Relaxed structures: RhCo

Films of RhCo with (10-11) faces were cut to different thicknesses. Each has the bulk's composition, and bare surfaces. Indices refer to the conventional cell of the ordered crystal (R-3m). On the cubic axes of the simpler crystal in which Co and Rh aren't told apart, (10-11) is of the type {533}. The in-plane lattice was held at the bulk's, and all atoms relaxed.

RhCo (R-3m), spin-polarized, relaxed in PBEsol:
{"group": "R-3m", "cell": {"a": 2.601, "c": 24.926}, "sites": [["Co", "6c", 0, 0, 0.1286], ["Rh", "6c", 0, 0, 0.3783]]}

The (10-11) surface of RhCo (R-3m), 4.5 Å film, spin-polarized, relaxed in PBEsol:
8
Lattice="2.6014 0 0 -1.3007 8.3425 0 0 0 16.9412" pbc="T T F"
Rh 0 1.35 6.633
Co 1.301 3.353 7.297
Co 0 5.388 7.687
Rh 1.301 7.517 8.011
Rh 1.301 1.434 8.93
Co 0 3.563 9.255
Co 1.301 5.598 9.645
Rh 0 7.601 10.308

The (10-11) surface of RhCo (R-3m), 6.7 Å film, spin-polarized, relaxed in PBEsol:
12
Lattice="2.6014 0 0 -1.3007 8.3425 0 0 0 19.1849" pbc="T T F"
Rh 0 1.468 6.611
Co 1.301 3.474 7.305
Co 0 5.446 7.794
Rh 1.301 7.57 8.055
Rh 1.301 1.469 8.838
Co 0 3.598 9.363
Co 1.301 5.556 9.822
Rh 0 7.685 10.347
Rh 0 1.583 11.13
Co 1.301 3.708 11.391
Co 0 5.68 11.88
Rh 1.301 7.686 12.574

The (10-11) surface of RhCo (R-3m), 9.0 Å film, spin-polarized, relaxed in PBEsol:
16
Lattice="2.6014 0 0 -1.3007 8.3425 0 0 0 21.4286" pbc="T T F"
Rh 0 1.471 6.571
Co 1.301 3.483 7.321
Co 0 5.462 7.859
Rh 1.301 7.579 8.045
Rh 1.301 1.484 8.807
Co 0 3.619 9.383
Co 1.301 5.585 9.878
Rh 0 7.715 10.37
Rh 0 1.641 11.059
Co 1.301 3.771 11.55
Co 0 5.737 12.045
Rh 1.301 7.873 12.622
Rh 1.301 1.778 13.384
Co 0 3.894 13.569
Co 1.301 5.874 14.107
Rh 0 7.886 14.857
